Relaxed structures: LaAl2Ge2

Films of LaAl2Ge2 with (11-20) faces were cut to different thicknesses. Each has the bulk's composition, and bare surfaces. The in-plane lattice was held at the bulk's, and all atoms relaxed.

LaAl2Ge2 (P-3m1), relaxed in PBEsol (GPAW):
{"group": "P-3m1", "cell": {"a": 4.291, "c": 6.935}, "sites": [["Al", "2d", "1/3", "2/3", 0.6389], ["Ge", "2d", "1/3", "2/3", 0.2681], ["La", "1a", 0, 0, 0]]}

LaAl2Ge2 (P-3m1), relaxed in LDA (CP2K):
{"group": "P-3m1", "cell": {"a": 4.238, "c": 6.908}, "sites": [["Al", "2d", "1/3", "2/3", 0.639], ["Ge", "2d", "1/3", "2/3", 0.2722], ["La", "1a", 0, 0, 0]]}

The (11-20) surface of LaAl2Ge2 (P-3m1), 6.4 Å film, relaxed in PBEsol (GPAW):
15
Lattice="6.9353 0 0 0 7.4311 0 0 0 17.2647" pbc="T T F"
Ge 5.089 1.326 6.335
Ge 1.846 6.105 6.335
La 0 3.716 6.537
Al 2.596 1.096 6.721
Al 4.34 6.335 6.721
La 0 0 8.632
Al 4.506 2.359 8.632
Ge 1.803 2.55 8.632
Ge 5.132 4.881 8.632
Al 2.429 5.072 8.632
Al 2.596 1.096 10.543
Al 4.34 6.335 10.543
La 0 3.716 10.728
Ge 5.089 1.326 10.93
Ge 1.846 6.105 10.93

The (11-20) surface of LaAl2Ge2 (P-3m1), 6.4 Å film, relaxed in LDA (CP2K):
15
Lattice="6.9081 0 0 0 7.3424 0 0 0 17.2647" pbc="T T F"
Ge 5.044 1.31 6.37
Ge 1.864 6.033 6.37
La 0 3.671 6.56
Al 2.587 1.087 6.73
Al 4.321 6.256 6.73
La 0 0 8.632
Al 4.479 2.338 8.632
Ge 1.821 2.515 8.632
Ge 5.087 4.827 8.632
Al 2.429 5.005 8.632
Al 2.587 1.087 10.535
Al 4.321 6.256 10.535
La 0 3.671 10.704
Ge 5.044 1.31 10.895
Ge 1.864 6.033 10.895
